Crystal record: Y2ZrRh3 (P-3m1)

The starting structure is a calculated one from the Alexandria database (agm005709649).

The DFT code relaxed the cell in r2SCAN, with the DFT code's soft PAW datasets, plane waves to 500 eV, Gaussian smearing of 0.1 eV. A copy was also relaxed with the hybrid HSE06.

Computing times, on virtual CPUs of a shared AMD EPYC server
Method | k-points | One run
r2SCAN | 9×9×6 | 58 s on 1 CPU
r2SCAN+SOC | 9×9×6 | 1.8 min on 1 CPU
HSE06 | 7×7×5 | 51 s on 4 CPUs
One run is the wall time to compute the 6-atom cell from scratch, at fixed geometry with those k-points, plus any analysis of its bands, orbitals and charges, which differs between methods.

The plasma energy is the unscreened one, from the bands' slopes on the Fermi surface, which was sampled on a fine grid of its own, and not on the k-mesh. It is not the plasmon's energy, which is shifted by transitions between bands. Among metals that have been measured, Drude fits to optical data mostly come within 10% of such values for simple and noble metals. They are up to about 40% lower for transition metals and their compounds, and lower still for strongly correlated ones. The mean over directions is a root mean square. The product ρλ of resistivity and mean free path follows from the Fermi surface alone, which was sampled on a fine grid of its own, and not on the k-mesh. It assumes one mean free path λ for all electrons, and gives neither ρ nor λ by itself. The smaller it is, the less resistivity a thin film's or wire's surfaces add. As a guide to real films it is rough: among metals that have been measured, fits to resistivity against thickness match it for some, and are larger for most, at times tenfold. The mean over directions is a harmonic one. HSE06 tends to make a metal's bands too wide and its moments too large, so a GGA is often nearer to measurement.

The crystal is trigonal (P-3m1). Its primitive cell in fractional coordinates:
a, b, c = 4.745, 4.745, 5.904 Å; α, β, γ = 90°, 90°, 120°
Y 0.3333 0.6667 0.3353
Y 0.6667 0.3333 0.6647
Zr 0 0 0
Rh 0 0 0.5
Rh 0.3333 0.6667 0.8583
Rh 0.6667 0.3333 0.1417

Property | Method and value
Formation energy (eV/atom) | r2SCAN gives −0.854, HSE06 gives −0.985
Volume per atom (Å³) | r2SCAN gives 19.18, HSE06 gives 19.05
Drude plasma energy (mean over directions), in eV | r2SCAN gives 4.59
Resistivity times mean free path, ρλ (mean over directions), in 10⁻¹⁶ Ω m² | r2SCAN gives 13.7

It has no band gap in r2SCAN. It has none in HSE06 either.

At 0 K, PBEsol in a DFT program finds no imaginary vibration in a supercell of 108 atoms.